Relaxed structures: Ti3Cr2N5

The amount of C in Ti3Cr2N5 was varied, by putting it in place of one N atom (next to 6 Ti) in cells of 30 and 10 atoms. In each cell the atoms and the lattice relaxed.

C substituting for N (next to 6 Ti) in Ti3Cr2N5 (R-3m), 6.67% C, spin-polarized, not the ground state, relaxed in PBE:
30
Lattice="4.5009 -2.5986 -0.0003 0.0003 -5.1966 -0.0001 1.5008 -0.8665 -11.9926" pbc="T T T"
Ti 1.52 -6.052 -11.99
Ti 4.483 -6.052 -11.99
Ti 3.001 -3.487 -11.99
C 3.002 -5.197 -10.763
N 1.501 -2.599 -10.763
N 4.501 -2.599 -10.764
Ti 3.001 -6.907 -9.537
Ti 1.521 -4.342 -9.537
Ti 4.482 -4.342 -9.537
N 1.503 -6.062 -8.302
N 4.5 -6.062 -8.303
N 3.001 -3.467 -8.302
Cr 3.001 -5.197 -7.196
Cr 1.501 -2.598 -7.209
Cr 4.501 -2.599 -7.209
N 1.501 -4.331 -5.986
N 4.502 -4.33 -5.987
N 3.001 -1.733 -5.987
Cr 4.501 -6.063 -4.781
Cr 3.001 -3.463 -4.775
Cr 1.499 -0.867 -4.774
N 3.004 -5.198 -3.679
N 1.5 -2.596 -3.679
N 4.499 -2.599 -3.679
Ti 1.5 -4.33 -2.496
Ti 4.501 -4.331 -2.467
Ti 3.001 -1.732 -2.467
N 1.501 -6.06 -1.245
N 4.503 -6.064 -1.244
N 2.998 -3.466 -1.245

C substituting for N (next to 6 Ti) in Ti3Cr2N5 (R-3m), 20% C, spin-polarized, not the ground state, relaxed in PBE:
10
Lattice="-1.5031 2.6034 0 1.5031 2.6034 0 -1.5031 -0.8678 -12.0519" pbc="T T T"
Ti 0 1.736 -12.05
C -1.503 2.603 -10.819
Ti -1.503 0.868 -9.589
N 0 1.736 -8.313
Cr -1.503 2.603 -7.235
N 0 3.471 -5.994
Cr 0 1.736 -4.807
N -1.503 2.603 -3.695
Ti 0 3.471 -2.508
N 0 1.736 -1.277
